Relaxed structures: Ge11Si

In Ge11Si, one Si atom in 4 was replaced by Al, P or As. All runs used one cell of 48 atoms, in which the atoms and the lattice relaxed.

Ge11Si (Pm), relaxed in r2SCAN:
{"group": "Pm", "cell": {"a": 6.915, "b": 3.995, "c": 9.792, "beta": 90.18}, "sites": [["Ge", "1a", 0.0007, 0, 0.0013], ["Ge", "1a", 0.0009, 0, 0.2517], ["Ge", "1a", 0.329, 0, 0.6639], ["Ge", "1a", 0.3325, 0, 0.9148], ["Ge", "1a", 0.6666, 0, 0.5832], ["Ge", "1a", 0.6667, 0, 0.3331], ["Ge", "1b", 0.1668, 0.5, 0.3375], ["Ge", "1b", 0.4991, 0.5, 0.2498], ["Ge", "1b", 0.4994, 0.5, 0.999], ["Ge", "1b", 0.8341, 0.5, 0.9167], ["Ge", "1b", 0.8377, 0.5, 0.6657], ["Si", "1b", 0.1665, 0.5, 0.5832]]}

Ge11Si (Pm), relaxed in PBEsol:
{"group": "Pm", "cell": {"a": 6.911, "b": 3.994, "c": 9.79, "beta": 90.26}, "sites": [["Ge", "1a", 0.0008, 0, 0.0015], ["Ge", "1a", 0.0009, 0, 0.2518], ["Ge", "1a", 0.3288, 0, 0.6637], ["Ge", "1a", 0.3323, 0, 0.9146], ["Ge", "1a", 0.6665, 0, 0.5832], ["Ge", "1a", 0.6667, 0, 0.3331], ["Ge", "1b", 0.1669, 0.5, 0.3377], ["Ge", "1b", 0.499, 0.5, 0.2497], ["Ge", "1b", 0.4994, 0.5, 0.9989], ["Ge", "1b", 0.8341, 0.5, 0.9167], ["Ge", "1b", 0.8379, 0.5, 0.6657], ["Si", "1b", 0.1665, 0.5, 0.5832]]}

Ge11Si (Pm), relaxed in r2SCAN+D3(BJ)-ATM:
{"group": "Pm", "cell": {"a": 6.892, "b": 3.981, "c": 9.759, "beta": 90.18}, "sites": [["Ge", "1a", 0.0008, 0, 0.0013], ["Ge", "1a", 0.0009, 0, 0.2516], ["Ge", "1a", 0.329, 0, 0.6639], ["Ge", "1a", 0.3325, 0, 0.9148], ["Ge", "1a", 0.6665, 0, 0.5832], ["Ge", "1a", 0.6667, 0, 0.3331], ["Ge", "1b", 0.1668, 0.5, 0.3375], ["Ge", "1b", 0.4991, 0.5, 0.2498], ["Ge", "1b", 0.4995, 0.5, 0.999], ["Ge", "1b", 0.8341, 0.5, 0.9167], ["Ge", "1b", 0.8376, 0.5, 0.6657], ["Si", "1b", 0.1665, 0.5, 0.5832]]}

Ge11Si (Pm), relaxed in HSE06:
{"group": "Pm", "cell": {"a": 6.936, "b": 4.004, "c": 9.808, "beta": 90.02}, "sites": [["Ge", "1a", 0.3334, 0, 0.5833], ["Ge", "1a", 0.3334, 0, 0.333], ["Ge", "1a", 0.6675, 0, 0.9149], ["Ge", "1a", 0.6711, 0, 0.6638], ["Ge", "1a", 0.9991, 0, 0.2519], ["Ge", "1a", 0.9993, 0, 0.0013], ["Ge", "1b", 0.1623, 0.5, 0.6656], ["Ge", "1b", 0.1658, 0.5, 0.9168], ["Ge", "1b", 0.5006, 0.5, 0.9988], ["Ge", "1b", 0.5009, 0.5, 0.2499], ["Ge", "1b", 0.8333, 0.5, 0.3375], ["Si", "1b", 0.8333, 0.5, 0.5834]]}

Al substituting for Si in Ge11Si (Pm), 1 in 4, relaxed in r2SCAN:
48
Lattice="6.9289 8.0043 -0.0002 6.9289 -8.0043 -0.0002 6.9291 0 -9.8001" pbc="T T T"
Ge 13.847 -7.999 -9.793
Ge 13.847 -4.008 -9.793
Ge 10.392 -1.99 -9.79
Ge 17.32 -2.012 -9.79
Ge 13.849 0.005 -7.357
Ge 10.408 2.001 -7.355
Ge 17.324 2.001 -7.357
Ge 13.849 3.997 -7.357
Ge 13.85 -3.998 -7.334
Ge 10.395 -1.992 -7.338
Ge 6.921 -0.004 -7.334
Ge 10.395 5.994 -7.338
Ge 12.705 -6.003 -6.495
Ge 9.237 -4.002 -6.534
Ge 12.703 -1.993 -6.487
Ge 9.238 0.008 -6.52
Ge 16.166 0 -6.534
Ge 12.715 2.001 -6.529
Ge 9.238 3.994 -6.52
Ge 12.703 5.995 -6.487
Ge 9.265 -4.015 -4.076
Si 5.759 -2.003 -4.072
Si 12.688 -1.999 -4.072
Ge 9.226 -0.025 -4.063
Ge 16.193 0.013 -4.076
Si 5.78 2.001 -4.079
Al 12.687 2.001 -4.071
Ge 9.226 4.028 -4.063
Ge 8.092 -6.003 -3.279
Ge 11.602 -4.004 -3.301
Ge 8.041 -2.027 -3.289
Ge 4.673 0.002 -3.3
Ge 11.554 -0.034 -3.285
Ge 8.066 2.001 -3.281
Ge 11.554 4.036 -3.285
Ge 8.041 6.029 -3.289
Ge 8.088 -6.003 -0.826
Ge 4.608 -3.978 -0.836
Ge 8.082 -2.016 -0.832
Ge 4.626 0.001 -0.835
Ge 11.537 -0.024 -0.836
Ge 8.077 2.001 -0.818
Ge 4.626 4.001 -0.835
Ge 8.082 6.018 -0.832
Ge 6.937 -0.015 -0.005
Ge 3.47 2.001 -0.007
Ge 10.407 2.001 -0.02
Ge 6.937 4.017 -0.005

Al substituting for Si in Ge11Si (Pm), 1 in 4, relaxed in PBEsol:
48
Lattice="6.925 8.0032 0.0028 6.925 -8.0032 0.0028 6.921 0 -9.7949" pbc="T T T"
Ge 13.835 -7.997 -9.785
Ge 13.835 -4.008 -9.785
Ge 10.381 -1.989 -9.782
Ge 17.306 -2.013 -9.779
Ge 13.838 -3.997 -7.326
Ge 10.386 -1.991 -7.33
Ge 6.913 -0.004 -7.329
Ge 13.837 0.005 -7.349
Ge 10.4 2.001 -7.349
Ge 17.311 2.001 -7.349
Ge 13.837 3.997 -7.349
Ge 10.386 5.992 -7.33
Ge 12.695 -6.002 -6.487
Ge 9.229 -4.001 -6.529
Ge 12.693 -1.993 -6.478
Ge 9.228 0.01 -6.513
Ge 16.154 0 -6.526
Ge 12.705 2.001 -6.52
Ge 9.228 3.992 -6.513
Ge 12.693 5.994 -6.478
Ge 9.261 -4.014 -4.071
Si 5.754 -2.003 -4.069
Si 12.679 -1.998 -4.066
Ge 9.217 -0.026 -4.057
Ge 16.186 0.013 -4.069
Si 5.776 2.001 -4.076
Al 12.678 2.001 -4.063
Ge 9.217 4.028 -4.057
Ge 8.086 -6.002 -3.276
Ge 11.597 -4.004 -3.296
Ge 8.033 -2.029 -3.287
Ge 4.672 0.002 -3.299
Ge 11.545 -0.035 -3.281
Ge 8.059 2.001 -3.276
Ge 11.545 4.036 -3.281
Ge 8.033 6.031 -3.287
Ge 8.083 -6.002 -0.823
Ge 4.605 -3.976 -0.835
Ge 8.078 -2.017 -0.83
Ge 4.624 0.001 -0.835
Ge 11.53 -0.025 -0.832
Ge 8.072 2.001 -0.813
Ge 4.624 4.001 -0.835
Ge 8.078 6.019 -0.83
Ge 6.933 -0.016 -0.001
Ge 3.468 2.001 -0.006
Ge 10.403 2.001 -0.017
Ge 6.933 4.018 -0.001

Al substituting for Si in Ge11Si (Pm), 1 in 4, relaxed in r2SCAN+D3(BJ)-ATM:
48
Lattice="6.9049 7.977 -0.0001 6.9049 -7.977 -0.0001 6.9051 0 -9.7663" pbc="T T T"
Ge 13.799 -7.971 -9.76
Ge 13.799 -3.994 -9.76
Ge 10.356 -1.983 -9.756
Ge 17.26 -2.005 -9.756
Ge 13.802 -3.984 -7.309
Ge 10.359 -1.985 -7.312
Ge 6.897 -0.004 -7.309
Ge 13.801 0.005 -7.331
Ge 10.372 1.994 -7.329
Ge 17.264 1.994 -7.332
Ge 13.801 3.983 -7.331
Ge 10.359 5.974 -7.312
Ge 12.661 -5.983 -6.473
Ge 9.205 -3.988 -6.512
Ge 12.659 -1.986 -6.465
Ge 9.206 0.009 -6.498
Ge 16.11 0 -6.512
Ge 12.672 1.994 -6.506
Ge 9.206 3.98 -6.498
Ge 12.659 5.975 -6.465
Ge 9.233 -4.001 -4.062
Si 5.739 -1.997 -4.058
Si 12.644 -1.992 -4.058
Ge 16.138 0.013 -4.062
Si 5.76 1.994 -4.065
Al 12.643 1.994 -4.056
Ge 9.194 -0.025 -4.049
Ge 9.194 4.014 -4.049
Ge 8.064 -5.983 -3.268
Ge 11.562 -3.99 -3.289
Ge 8.013 -2.02 -3.278
Ge 4.657 0.002 -3.289
Ge 11.514 -0.033 -3.274
Ge 8.038 1.994 -3.269
Ge 11.514 4.022 -3.274
Ge 8.013 6.009 -3.278
Ge 8.059 -5.983 -0.823
Ge 4.592 -3.965 -0.833
Ge 8.055 -2.009 -0.829
Ge 4.61 0.001 -0.832
Ge 11.497 -0.024 -0.833
Ge 8.049 1.994 -0.814
Ge 4.61 3.988 -0.832
Ge 8.055 5.998 -0.829
Ge 6.913 -0.015 -0.005
Ge 3.458 1.994 -0.007
Ge 10.371 1.994 -0.02
Ge 6.913 4.004 -0.005

Al substituting for Si in Ge11Si (Pm), 1 in 4, relaxed in HSE06:
48
Lattice="6.9469 8.0257 -0.0019 6.9469 -8.0257 -0.0019 6.9496 0 -9.8245" pbc="T T T"
Ge 13.886 -8.018 -9.819
Ge 13.886 -4.02 -9.819
Ge 10.422 -1.994 -9.817
Ge 17.369 -2.019 -9.819
Ge 10.427 -6.019 -7.376
Ge 13.89 -4.009 -7.353
Ge 10.424 -1.998 -7.356
Ge 6.943 -0.004 -7.351
Ge 13.887 0.006 -7.376
Ge 10.442 2.006 -7.378
Ge 13.887 4.007 -7.376
Ge 10.424 6.011 -7.356
Ge 9.262 -4.014 -6.551
Ge 16.209 0.001 -6.553
Ge 12.739 -6.019 -6.512
Ge 12.739 -1.998 -6.506
Ge 9.264 0.01 -6.539
Ge 12.746 2.006 -6.545
Ge 9.264 4.003 -6.539
Ge 12.739 6.011 -6.506
Ge 9.29 -4.027 -4.087
Si 5.774 -2.007 -4.082
Si 12.721 -2.006 -4.084
Ge 9.252 -0.025 -4.076
Ge 16.237 0.014 -4.089
Si 5.797 2.006 -4.09
Al 12.723 2.006 -4.086
Ge 9.252 4.037 -4.076
Ge 8.108 -6.019 -3.287
Ge 11.631 -4.015 -3.311
Ge 8.061 -2.033 -3.301
Ge 4.684 0.003 -3.31
Ge 11.583 -0.036 -3.295
Ge 8.084 2.006 -3.291
Ge 11.583 4.049 -3.295
Ge 8.061 6.046 -3.301
Ge 8.114 -6.019 -0.832
Ge 4.622 -3.99 -0.838
Ge 8.102 -2.022 -0.835
Ge 4.64 0.002 -0.839
Ge 11.569 -0.023 -0.84
Ge 8.1 2.006 -0.822
Ge 4.64 4.011 -0.839
Ge 8.102 6.034 -0.835
Ge 6.954 -0.014 -0.006
Ge 3.476 2.006 -0.007
Ge 10.432 2.006 -0.022
Ge 6.954 4.027 -0.006

P substituting for Si in Ge11Si (Pm), 1 in 4, relaxed in r2SCAN:
48
Lattice="6.9521 8.004 0.0216 6.9521 -8.004 0.0216 6.9215 0 -9.7812" pbc="T T T"
Ge 6.919 -0.006 -9.765
Ge 13.872 -3.996 -9.744
Ge 13.856 0.01 -9.737
Ge 13.856 3.992 -9.737
Ge 10.418 -6.003 -7.317
Ge 13.877 -4.006 -7.291
Ge 10.419 -2.006 -7.332
Ge 6.925 0.004 -7.312
Ge 13.884 -0.012 -7.274
Ge 10.395 2.001 -7.316
Ge 13.884 4.014 -7.274
Ge 10.419 6.008 -7.332
Ge 12.724 -6.003 -6.451
Ge 9.253 -4.002 -6.511
Ge 12.721 -2.009 -6.456
Ge 9.244 -0.009 -6.519
Ge 16.205 0 -6.489
Ge 12.719 2.001 -6.464
Ge 9.244 4.011 -6.519
Ge 12.721 6.011 -6.456
Ge 9.249 -3.985 -4.062
Si 5.8 -1.993 -4.073
Si 12.752 -2.009 -4.052
Ge 9.255 0.017 -4.069
Si 5.779 2.001 -4.065
Ge 9.255 3.985 -4.069
Ge 16.201 -0.017 -4.041
P 12.744 2.001 -4.045
Ge 11.596 -4.002 -3.258
Ge 4.643 0 -3.28
Ge 11.603 -0.01 -3.262
Ge 11.603 4.012 -3.262
Ge 8.083 -6.003 -3.25
Ge 8.073 -1.986 -3.244
Ge 8.057 2.001 -3.25
Ge 8.073 5.988 -3.244
Ge 8.093 -6.003 -0.778
Ge 4.653 -4.019 -0.815
Ge 8.103 -1.989 -0.782
Ge 4.639 -0.001 -0.821
Ge 11.605 0.017 -0.794
Ge 8.101 2.001 -0.788
Ge 4.639 4.003 -0.821
Ge 8.103 5.991 -0.782
Ge 3.481 -2.008 -0.015
Ge 10.433 -1.994 0.007
Ge 3.482 2.001 -0.007
Ge 10.423 2.001 0.026

P substituting for Si in Ge11Si (Pm), 1 in 4, relaxed in PBEsol:
48
Lattice="6.9473 8.0005 0.0274 6.9473 -8.0005 0.0274 6.9085 0 -9.778" pbc="T T T"
Ge 6.907 -0.008 -9.759
Ge 13.854 -3.993 -9.732
Ge 13.836 0.012 -9.725
Ge 13.836 3.988 -9.725
Ge 10.406 -6 -7.309
Ge 13.862 -4.004 -7.28
Ge 10.407 -2.006 -7.329
Ge 6.915 0.004 -7.307
Ge 13.869 -0.012 -7.262
Ge 10.383 2 -7.311
Ge 13.869 4.012 -7.262
Ge 10.407 6.006 -7.329
Ge 9.241 -3.999 -6.506
Ge 9.233 -0.01 -6.516
Ge 16.188 -0.001 -6.478
Ge 12.704 2 -6.451
Ge 9.233 4.01 -6.516
Ge 12.709 -6 -6.441
Ge 12.705 -2.009 -6.447
Ge 12.705 6.009 -6.447
Ge 9.236 -3.982 -4.057
Si 5.794 -1.992 -4.072
Ge 9.249 0.019 -4.065
Si 5.771 2 -4.063
Ge 9.249 3.981 -4.065
Si 12.741 -2.009 -4.045
Ge 16.183 -0.018 -4.03
P 12.732 2 -4.037
Ge 4.635 0 -3.277
Ge 11.596 -0.006 -3.252
Ge 11.596 4.006 -3.252
Ge 8.069 -6 -3.242
Ge 11.582 -4 -3.249
Ge 8.064 -1.981 -3.235
Ge 8.047 2 -3.244
Ge 8.064 5.981 -3.235
Ge 8.086 -6 -0.77
Ge 4.651 -4.02 -0.812
Ge 8.096 -1.986 -0.773
Ge 4.635 -0.002 -0.819
Ge 11.598 0.019 -0.784
Ge 8.094 2 -0.782
Ge 4.635 4.002 -0.819
Ge 8.096 5.986 -0.773
Ge 3.478 -2.008 -0.015
Ge 10.426 -1.992 0.013
Ge 3.479 2 -0.005
Ge 10.414 2 0.037

P substituting for Si in Ge11Si (Pm), 1 in 4, relaxed in r2SCAN+D3(BJ)-ATM:
48
Lattice="6.9274 7.9772 0.0216 6.9274 -7.9772 0.0216 6.8968 0 -9.738" pbc="T T T"
Ge 13.822 -3.982 -9.701
Ge 6.895 -0.006 -9.723
Ge 13.806 0.01 -9.693
Ge 13.806 3.979 -9.693
Ge 10.381 -5.983 -7.284
Ge 13.827 -3.993 -7.258
Ge 10.382 -1.999 -7.3
Ge 6.9 0.004 -7.28
Ge 10.358 1.994 -7.283
Ge 10.382 5.988 -7.3
Ge 13.834 -0.011 -7.24
Ge 13.834 4 -7.24
Ge 9.22 -3.988 -6.482
Ge 9.211 -0.009 -6.49
Ge 16.147 0 -6.46
Ge 9.211 3.998 -6.49
Ge 12.678 -5.983 -6.422
Ge 12.675 -2.003 -6.427
Ge 12.673 1.994 -6.433
Ge 12.675 5.991 -6.427
Si 5.779 -1.986 -4.053
Ge 9.216 -3.971 -4.042
Si 12.706 -2.003 -4.031
Ge 9.222 0.017 -4.05
Ge 16.144 -0.017 -4.021
Si 5.758 1.994 -4.044
P 12.699 1.994 -4.025
Ge 9.222 3.972 -4.05
Ge 4.627 0 -3.267
Ge 11.562 -0.01 -3.251
Ge 11.562 3.998 -3.251
Ge 8.054 -5.983 -3.238
Ge 11.554 -3.989 -3.245
Ge 8.044 -1.979 -3.23
Ge 8.028 1.994 -3.236
Ge 8.044 5.968 -3.23
Ge 8.065 -5.983 -0.776
Ge 4.637 -4.006 -0.814
Ge 8.074 -1.982 -0.778
Ge 4.622 -0.001 -0.818
Ge 11.564 0.017 -0.793
Ge 8.072 1.994 -0.784
Ge 4.622 3.99 -0.818
Ge 8.074 5.971 -0.778
Ge 3.469 -2.002 -0.016
Ge 10.396 -1.987 0.006
Ge 3.469 1.994 -0.007
Ge 10.387 1.994 0.024

P substituting for Si in Ge11Si (Pm), 1 in 4, relaxed in HSE06:
48
Lattice="6.9405 8.0242 -0.0016 6.9405 -8.0242 -0.0016 6.9427 0 -9.8227" pbc="T T T"
Ge 13.884 -4.005 -9.807
Ge 6.944 -0.007 -9.806
Ge 13.872 0.009 -9.801
Ge 13.872 4.004 -9.801
Ge 10.422 -6.018 -7.369
Ge 10.421 -2.01 -7.38
Ge 17.362 -2.002 -7.381
Ge 10.402 2.006 -7.363
Ge 13.875 -4.015 -7.348
Ge 6.934 0.003 -7.347
Ge 13.881 -0.012 -7.332
Ge 13.881 4.024 -7.332
Ge 9.262 -4.012 -6.556
Ge 9.255 -0.008 -6.56
Ge 16.203 0 -6.557
Ge 9.255 4.02 -6.56
Ge 12.727 -6.018 -6.506
Ge 12.723 -2.014 -6.509
Ge 12.725 2.006 -6.514
Ge 12.723 6.026 -6.509
Ge 9.243 -3.996 -4.103
Si 5.796 -1.996 -4.102
Si 12.737 -2.016 -4.103
Ge 9.252 0.016 -4.108
Ge 16.184 -0.016 -4.105
Si 5.777 2.006 -4.095
P 12.73 2.006 -4.096
Ge 9.252 3.996 -4.108
Ge 8.08 -6.018 -3.282
Ge 11.591 -4.015 -3.302
Ge 8.073 -1.991 -3.279
Ge 4.65 0.003 -3.3
Ge 11.601 -0.015 -3.305
Ge 8.057 2.006 -3.283
Ge 11.601 4.027 -3.305
Ge 8.073 6.003 -3.279
Ge 8.078 -6.018 -0.807
Ge 4.644 -4.026 -0.833
Ge 8.09 -1.996 -0.813
Ge 4.631 0 -0.839
Ge 11.584 0.014 -0.835
Ge 8.086 2.006 -0.816
Ge 4.631 4.012 -0.839
Ge 8.09 6.008 -0.813
Ge 3.479 -2.01 -0.026
Ge 10.419 -2.002 -0.028
Ge 3.479 2.006 -0.018
Ge 10.41 2.006 -0.013

As substituting for Si in Ge11Si (Pm), 1 in 4, relaxed in r2SCAN:
48
Lattice="6.9651 8.0171 0.0207 6.9651 -8.0171 0.0207 6.9358 0 -9.8029" pbc="T T T"
Ge 13.898 -4.002 -9.767
Ge 6.933 -0.007 -9.788
Ge 13.889 0.001 -9.772
Ge 13.889 4.008 -9.772
Ge 10.44 -6.013 -7.338
Ge 13.904 -4.012 -7.308
Ge 10.436 -2.005 -7.341
Ge 6.938 0.003 -7.329
Ge 13.917 -0.02 -7.31
Ge 10.41 2.004 -7.342
Ge 13.917 4.028 -7.31
Ge 10.436 6.014 -7.341
Ge 12.746 2.004 -6.555
Ge 12.749 -6.013 -6.468
Ge 9.272 -4.011 -6.528
Ge 12.744 -2.011 -6.473
Ge 9.261 -0.007 -6.529
Ge 16.237 0.002 -6.508
Ge 9.261 4.015 -6.529
Ge 12.744 6.019 -6.473
Ge 9.287 -3.988 -4.076
Si 5.808 -1.987 -4.083
Si 12.773 -2.021 -4.062
Ge 9.255 0.006 -4.075
Ge 16.252 -0.021 -4.055
Si 5.794 2.004 -4.075
As 12.765 2.004 -4.056
Ge 9.255 4.003 -4.075
Ge 11.63 -4.012 -3.266
Ge 8.082 -2.003 -3.255
Ge 4.664 0.003 -3.286
Ge 8.074 2.004 -3.254
Ge 8.082 6.011 -3.255
Ge 8.167 -6.013 -3.235
Ge 11.584 -0.07 -3.243
Ge 11.584 4.079 -3.243
Ge 8.118 -6.013 -0.772
Ge 4.653 -4.013 -0.802
Ge 8.122 -2 -0.792
Ge 4.649 -0.002 -0.822
Ge 11.618 0.004 -0.781
Ge 8.116 2.004 -0.79
Ge 4.649 4.01 -0.822
Ge 8.122 6.008 -0.792
Ge 3.483 -2.003 -0.003
Ge 10.448 -2.006 0.018
Ge 3.489 2.004 -0.006
Ge 10.442 2.004 0.022

As substituting for Si in Ge11Si (Pm), 1 in 4, relaxed in PBEsol:
48
Lattice="6.9453 8.0197 0.0211 6.9453 -8.0197 0.0211 6.9154 0 -9.8166" pbc="T T T"
Ge 13.86 -4.002 -9.776
Ge 6.915 -0.008 -9.797
Ge 13.849 0.002 -9.781
Ge 13.849 4.008 -9.781
Ge 10.405 -2.007 -7.355
Ge 10.378 2.005 -7.355
Ge 10.405 6.017 -7.355
Ge 10.41 -6.015 -7.349
Ge 13.862 -4.013 -7.317
Ge 6.916 0.003 -7.339
Ge 13.874 -0.022 -7.32
Ge 13.874 4.032 -7.32
Ge 12.711 2.005 -6.561
Ge 12.713 -6.015 -6.474
Ge 9.246 -4.012 -6.538
Ge 12.707 -2.012 -6.48
Ge 9.236 -0.008 -6.538
Ge 16.192 0.002 -6.517
Ge 9.236 4.018 -6.538
Ge 12.707 6.022 -6.48
Ge 9.257 -3.988 -4.085
Si 5.792 -1.987 -4.093
Si 12.737 -2.023 -4.072
Ge 9.229 0.008 -4.084
Ge 16.202 -0.022 -4.064
Si 5.775 2.005 -4.084
As 12.726 2.005 -4.064
Ge 9.229 4.002 -4.084
Ge 11.596 -4.014 -3.269
Ge 8.062 -2 -3.255
Ge 4.651 0.004 -3.29
Ge 8.05 2.005 -3.255
Ge 8.062 6.01 -3.255
Ge 8.142 -6.015 -3.236
Ge 11.556 -0.07 -3.243
Ge 11.556 4.08 -3.243
Ge 8.091 -6.015 -0.771
Ge 4.64 -4.016 -0.803
Ge 8.097 -1.998 -0.792
Ge 4.635 -0.001 -0.826
Ge 11.586 0.006 -0.782
Ge 8.09 2.005 -0.791
Ge 4.635 4.011 -0.826
Ge 8.097 6.008 -0.792
Ge 3.476 -2.003 -0.003
Ge 10.421 -2.006 0.018
Ge 3.481 2.005 -0.005
Ge 10.412 2.005 0.025

As substituting for Si in Ge11Si (Pm), 1 in 4, relaxed in r2SCAN+D3(BJ)-ATM:
48
Lattice="6.9394 7.988 0.0198 6.9394 -7.988 0.0198 6.9112 0 -9.7666" pbc="T T T"
Ge 6.908 -0.006 -9.752
Ge 13.847 -3.988 -9.732
Ge 13.839 0 -9.736
Ge 13.839 3.994 -9.736
Ge 10.402 -5.991 -7.312
Ge 13.853 -3.997 -7.282
Ge 10.398 -1.998 -7.314
Ge 6.913 0.003 -7.302
Ge 13.865 -0.019 -7.284
Ge 10.373 1.997 -7.316
Ge 13.865 4.013 -7.284
Ge 10.398 5.992 -7.314
Ge 9.238 -3.996 -6.504
Ge 9.227 -0.007 -6.504
Ge 16.177 0.002 -6.484
Ge 12.699 1.997 -6.532
Ge 9.227 4.001 -6.504
Ge 12.702 -5.991 -6.445
Ge 12.697 -2.003 -6.449
Ge 12.697 5.997 -6.449
Ge 9.254 -3.974 -4.06
Si 5.787 -1.98 -4.067
Ge 9.221 0.005 -4.059
Si 5.773 1.997 -4.059
Ge 9.221 3.989 -4.059
Si 12.726 -2.014 -4.047
Ge 16.193 -0.02 -4.04
As 12.718 1.997 -4.042
Ge 11.587 -3.997 -3.255
Ge 4.647 0.003 -3.275
Ge 8.138 -5.991 -3.225
Ge 8.053 -1.996 -3.244
Ge 11.542 -0.07 -3.233
Ge 8.045 1.997 -3.242
Ge 11.542 4.064 -3.233
Ge 8.053 5.99 -3.244
Ge 8.088 -5.991 -0.771
Ge 4.636 -3.998 -0.801
Ge 8.092 -1.993 -0.79
Ge 4.632 -0.002 -0.82
Ge 11.575 0.004 -0.781
Ge 8.086 1.997 -0.788
Ge 4.632 3.996 -0.82
Ge 8.092 5.987 -0.79
Ge 3.471 -1.996 -0.003
Ge 10.41 -1.998 0.017
Ge 3.476 1.997 -0.006
Ge 10.404 1.997 0.02

As substituting for Si in Ge11Si (Pm), 1 in 4, relaxed in HSE06:
48
Lattice="6.9542 8.0574 -0.0098 6.9542 -8.0574 -0.0098 6.9679 0 -9.8339" pbc="T T T"
Ge 13.924 -4.022 -9.83
Ge 6.97 -0.007 -9.82
Ge 13.919 0 -9.834
Ge 13.919 4.029 -9.834
Ge 10.451 -6.043 -7.387
Ge 13.909 -4.031 -7.365
Ge 10.445 -2.015 -7.384
Ge 6.955 0.002 -7.356
Ge 13.92 -0.019 -7.367
Ge 10.424 2.014 -7.385
Ge 13.92 4.048 -7.367
Ge 10.445 6.044 -7.384
Ge 9.292 -4.032 -6.572
Ge 9.282 -0.007 -6.57
Ge 16.246 0.003 -6.582
Ge 12.76 2.014 -6.605
Ge 9.282 4.035 -6.57
Ge 12.762 -6.043 -6.526
Ge 12.755 -2.02 -6.528
Ge 12.755 6.048 -6.528
Ge 9.289 -4.01 -4.115
Si 5.806 -1.997 -4.107
Si 12.761 -2.032 -4.117
Ge 9.254 0.003 -4.113
Ge 16.243 -0.019 -4.125
Si 5.796 2.014 -4.101
As 12.752 2.014 -4.104
Ge 9.254 4.025 -4.113
Ge 8.173 -6.043 -3.271
Ge 11.634 -4.034 -3.319
Ge 8.087 -2.016 -3.294
Ge 11.585 -0.078 -3.296
Ge 4.68 0.005 -3.309
Ge 8.079 2.014 -3.292
Ge 11.585 4.107 -3.296
Ge 8.087 6.045 -3.294
Ge 8.102 -6.043 -0.806
Ge 4.644 -4.029 -0.823
Ge 8.109 -2.012 -0.828
Ge 4.643 0 -0.843
Ge 11.598 0 -0.833
Ge 8.1 2.014 -0.823
Ge 4.643 4.029 -0.843
Ge 8.109 6.041 -0.828
Ge 3.484 -2.009 -0.02
Ge 10.438 -2.019 -0.03
Ge 3.489 2.014 -0.023
Ge 10.432 2.014 -0.032
